Relaxed structures: CaTe

Superlattices of CaTe and CaSe were built with (001) interfaces. Each has n planes of Te and then n of Se, and n was varied. Each stands free: its atoms and lattice relaxed, so the two kinds of layer share one in-plane lattice. The two pure crystals are given unstrained, in the same structure.

Ca2TeSe (P4/mmm), 1 + 1 superlattice, relaxed in PBEsol (GPAW):
{"group": "P4/mmm", "cell": {"a": 4.316, "c": 6.104}, "sites": [["Ca", "1a", 0, 0, 0], ["Ca", "1d", 0.5, 0.5, 0.5], ["Se", "1c", 0.5, 0.5, 0], ["Te", "1b", 0, 0, 0.5]]}

Ca2TeSe (P4/nmm), 2 + 2 superlattice, relaxed in PBEsol (GPAW):
{"group": "P4/nmm", "origin": 2, "cell": {"a": 4.321, "c": 12.156}, "sites": [["Ca", "2c", 0.25, 0.25, 0.1168], ["Ca", "2c", 0.25, 0.25, 0.6368], ["Se", "2c", 0.25, 0.25, 0.879], ["Te", "2c", 0.25, 0.25, 0.3736]]}

Ca2TeSe (P4/mmm), 3 + 3 superlattice, relaxed in PBEsol (GPAW):
{"group": "P4/mmm", "cell": {"a": 4.321, "c": 18.243}, "sites": [["Ca", "1b", 0, 0, 0.5], ["Ca", "1c", 0.5, 0.5, 0], ["Ca", "2g", 0, 0, 0.1576], ["Ca", "2h", 0.5, 0.5, 0.3228], ["Se", "1a", 0, 0, 0], ["Se", "2h", 0.5, 0.5, 0.1601], ["Te", "1d", 0.5, 0.5, 0.5], ["Te", "2g", 0, 0, 0.3276]]}

Ca2TeSe (P4/nmm), 4 + 4 superlattice, relaxed in PBEsol (GPAW):
{"group": "P4/nmm", "origin": 2, "cell": {"a": 4.321, "c": 24.315}, "sites": [["Ca", "2c", 0.25, 0.25, 0.1778], ["Ca", "2c", 0.25, 0.25, 0.436], ["Ca", "2c", 0.25, 0.25, 0.6986], ["Ca", "2c", 0.25, 0.25, 0.9398], ["Se", "2c", 0.25, 0.25, 0.0593], ["Se", "2c", 0.25, 0.25, 0.8202], ["Te", "2c", 0.25, 0.25, 0.3058], ["Te", "2c", 0.25, 0.25, 0.5664]]}
